Relaxed structures: Tl2Fe3S4

The amount of Zn in Tl2Fe3S4 was varied, by putting it in place of one Tl atom in cells of 36 and 18 atoms. In each cell the atoms and the lattice relaxed.

Tl2Fe3S4 (Ibam), relaxed in PBEsol:
{"group": "Ibam", "cell": {"a": 5.091, "b": 10.374, "c": 12.519}, "sites": [["Fe", "4a", 0, 0, 0.25], ["Fe", "8g", 0, 0.2448, 0.25], ["S", "16k", 0.2431, 0.3762, 0.1622], ["Tl", "8j", 0.2476, 0.1298, 0]]}

Tl2Fe3S4 (Ibam), relaxed in r2SCAN:
{"group": "Ibam", "cell": {"a": 5.127, "b": 10.384, "c": 12.964}, "sites": [["Fe", "4a", 0, 0, 0.25], ["Fe", "8g", 0, 0.2468, 0.25], ["S", "16k", 0.2482, 0.3746, 0.1629], ["Tl", "8j", 0.2473, 0.3712, 0.5]]}

Tl2Fe3S4 (Ibam), relaxed in HSE03:
{"group": "Ibam", "cell": {"a": 5.073, "b": 10.304, "c": 13.102}, "sites": [["Fe", "4a", 0, 0, 0.25], ["Fe", "8g", 0, 0.2456, 0.25], ["S", "16k", 0.2471, 0.375, 0.1637], ["Tl", "8j", 0.2462, 0.3714, 0.5]]}

Tl2Fe3S4 (Ibam), relaxed in HSE06:
{"group": "Ibam", "cell": {"a": 5.072, "b": 10.298, "c": 13.07}, "sites": [["Fe", "4a", 0, 0, 0.25], ["Fe", "8g", 0, 0.2452, 0.25], ["S", "16k", 0.2466, 0.3752, 0.1638], ["Tl", "8j", 0.2466, 0.3715, 0.5]]}

Zn substituting for Tl in Tl2Fe3S4 (Ibam), 12.5% Zn, relaxed in PBEsol:
36
Lattice="-2.5358 5.1246 -6.3899 2.5358 -5.1246 -6.3899 -10.1201 0.0116 0" pbc="T T T"
S -8.803 -1.27 -10.677
S -3.795 -1.262 -10.677
S -6.332 1.246 -10.695
S -1.309 1.253 -10.742
Fe 0.005 -2.527 -9.567
Fe -0.008 -0.004 -9.595
Fe -5.061 2.535 -9.584
Fe -7.589 -2.592 -9.518
Fe -5.057 -2.519 -9.532
Fe -5.056 0.007 -9.519
S -8.846 1.311 -8.494
S -6.341 -1.271 -8.39
S -1.283 -1.274 -8.442
S -3.768 1.309 -8.429
Tl -6.186 -3.934 -6.39
Tl -1.411 -3.934 -6.39
Tl -8.873 -1.398 -6.39
Tl -3.78 -1.259 -6.39
Tl -6.53 1.502 -6.39
Tl -1.072 1.496 -6.39
Zn -8.833 3.811 -6.39
Tl -3.797 3.782 -6.39
S -6.341 -1.271 -4.39
S -3.768 1.309 -4.351
S -1.283 -1.274 -4.337
S -8.846 1.311 -4.286
Fe -7.589 -2.592 -3.262
Fe -5.056 0.007 -3.261
Fe -5.057 -2.519 -3.247
Fe 0.005 -2.527 -3.212
Fe -0.008 -0.004 -3.185
Fe -5.061 2.535 -3.196
S -8.803 -1.27 -2.103
S -3.795 -1.262 -2.103
S -6.332 1.246 -2.085
S -1.309 1.253 -2.038

Zn substituting for Tl in Tl2Fe3S4 (Ibam), 12.5% Zn, relaxed in r2SCAN:
36
Lattice="-2.5517 5.1257 -6.6488 2.5517 -5.1257 -6.6488 -10.1866 0.0099 0" pbc="T T T"
S -1.288 1.269 -11.165
S -8.898 -1.297 -11.094
S -3.834 -1.275 -11.094
S -6.354 1.276 -11.116
Fe -0.013 -0.01 -9.986
Fe -7.64 -2.578 -9.915
Fe 0.002 -2.552 -9.947
Fe -5.091 -2.537 -9.935
Fe -5.093 0.01 -9.924
S -8.927 1.31 -8.862
S -6.36 -1.287 -8.765
S -1.265 -1.291 -8.793
S -3.822 1.325 -8.798
Tl -6.147 -3.992 -6.649
Tl -1.438 -3.965 -6.649
Tl -8.885 -1.439 -6.649
Tl -3.797 -1.19 -6.649
Tl -6.653 1.525 -6.649
Tl -1.039 1.514 -6.649
Zn -8.915 3.839 -6.649
Tl -3.845 3.774 -6.649
S -6.36 -1.287 -4.533
S -1.265 -1.291 -4.505
S -3.822 1.325 -4.499
S -8.927 1.31 -4.436
Fe -7.64 -2.578 -3.382
Fe 0.002 -2.552 -3.351
Fe -5.091 -2.537 -3.362
Fe -5.093 0.01 -3.374
Fe -2.542 -2.565 -3.332
Fe -0.013 -0.01 -3.311
Fe -5.093 2.561 -3.317
S -8.898 -1.297 -2.204
S -3.834 -1.275 -2.204
S -6.354 1.276 -2.182
S -1.288 1.269 -2.133

Zn substituting for Tl in Tl2Fe3S4 (Ibam), 12.5% Zn, relaxed in HSE06:
36
Lattice="-2.5103 5.0898 -6.8108 2.5103 -5.0898 -6.8108 -10.0635 -0.011 0" pbc="T T T"
S -1.222 1.302 -11.454
S -8.806 -1.343 -11.391
S -3.791 -1.311 -11.399
S -6.231 1.316 -11.421
Fe -7.551 -2.535 -10.152
Fe -5.037 -2.516 -10.175
Fe -2.512 -2.503 -10.188
Fe -0.009 -2.524 -10.174
Fe -5.044 -0.082 -10.21
Fe -0.016 -0.091 -10.24
S -8.846 1.292 -9.114
S -3.81 1.319 -9.065
S -6.29 -1.278 -8.982
S -1.255 -1.274 -8.987
Tl -6.071 -3.973 -6.811
Tl -1.422 -3.93 -6.811
Tl -8.738 -1.513 -6.811
Tl -3.733 -1.14 -6.811
Tl -6.644 1.472 -6.811
Tl -0.954 1.488 -6.811
Tl -3.827 3.655 -6.811
Zn -8.807 3.85 -6.811
S -6.29 -1.278 -4.639
S -1.255 -1.274 -4.635
S -3.81 1.319 -4.556
S -8.846 1.292 -4.508
Fe -7.551 -2.535 -3.47
Fe -5.037 -2.516 -3.447
Fe -2.512 -2.503 -3.434
Fe -0.009 -2.524 -3.448
Fe -5.044 -0.082 -3.411
Fe -0.016 -0.091 -3.382
S -8.806 -1.343 -2.231
S -3.791 -1.311 -2.223
S -6.231 1.316 -2.2
S -1.222 1.302 -2.168

Zn substituting for Tl in Tl2Fe3S4 (Ibam), 25% Zn, spin-polarized, relaxed in PBEsol:
18
Lattice="5.0285 -0.018 0 2.496 5.0334 6.5757 -2.496 -5.0334 6.5757" pbc="T T T"
S 3.763 1.206 2.088
S 1.273 -1.264 2.198
Fe 0.011 -2.511 3.357
Fe 2.522 -2.536 3.353
Fe 5.02 -0.009 3.356
S 1.244 1.351 4.481
S 3.781 -1.301 4.554
Tl -1.238 -4.051 6.576
Tl 1.278 -1.345 6.576
Tl 3.729 1.585 6.576
Zn 6.295 3.693 6.576
S 3.781 -1.301 8.597
S 1.244 1.351 8.67
Fe 0.011 -2.511 9.794
Fe 2.522 -2.536 9.799
Fe 5.02 -0.009 9.795
S 1.273 -1.264 10.953
S 3.763 1.206 11.064

Zn substituting for Tl in Tl2Fe3S4 (Ibam), 25% Zn, spin-polarized, relaxed in r2SCAN (doubtful):
18
Lattice="5.4298 0.0021 0 2.7161 5.2193 6.9486 -2.7161 -5.2193 6.9486" pbc="T T T"
S 4.16 1.347 2.125
S 1.302 -1.347 2.22
Fe 2.697 2.535 3.422
Fe 2.706 -2.506 3.527
Fe 5.376 -0.052 3.526
S 1.24 1.396 4.784
S 4.098 -1.37 4.888
Tl -1.113 -4.292 6.949
Tl 1.497 -1.307 6.949
Tl 4.015 1.695 6.949
Zn 6.742 3.92 6.949
S 4.098 -1.37 9.01
S 1.24 1.396 9.113
Fe 2.706 -2.506 10.37
Fe 5.376 -0.052 10.371
Fe 2.697 2.535 10.475
S 1.302 -1.347 11.677
S 4.16 1.347 11.773
